Relaxed structures: Sn4Se5S

In Sn4Se5S, every Sn atom was replaced by Si, Ge or Pb. Each began in the structure of Sn4Se5S, and the atoms and the lattice relaxed within its symmetry.

Sn4Se5S (C2/m), relaxed in r2SCAN (VASP):
{"group": "C2/m", "cell": {"a": 17.35, "b": 3.896, "c": 8.37, "beta": 102.04}, "sites": [["S", "2c", 0, 0, 0.5], ["Se", "2a", 0, 0, 0], ["Se", "4i", 0.1648, 0.5, 0.8051], ["Se", "4i", 0.1715, 0.5, 0.3421], ["Sn", "4i", 0.005, 0.5, 0.7612], ["Sn", "4i", 0.1665, 0, 0.5778]]}

Pb4Se5S (C2/m), relaxed in r2SCAN (VASP) (doubtful: it relaxed to a cell whose proportions differ from the given one's by over 8%):
{"group": "C2/m", "cell": {"a": 18.183, "b": 4.138, "c": 8.673, "beta": 109.57}, "sites": [["Pb", "4i", 0.0123, 0.5, 0.7711], ["Pb", "4i", 0.1642, 0, 0.5871], ["S", "2c", 0, 0, 0.5], ["Se", "2a", 0, 0, 0], ["Se", "4i", 0.1538, 0.5, 0.3588], ["Se", "4i", 0.2374, 0, 0.0608]]}

Pb4Se5S (C2/m), held on the lattice of Sn4Se5S, relaxed in PBEsol (GPAW):
{"group": "C2/m", "cell": {"a": 17.153, "b": 3.858, "c": 8.24, "beta": 103.1}, "sites": [["Pb", "4i", 0.0187, 0.5, 0.7634], ["Pb", "4i", 0.1692, 0, 0.6021], ["S", "2c", 0, 0, 0.5], ["Se", "2a", 0, 0, 0], ["Se", "4i", 0.1566, 0.5, 0.356], ["Se", "4i", 0.2135, 0.5, 0.9203]]}
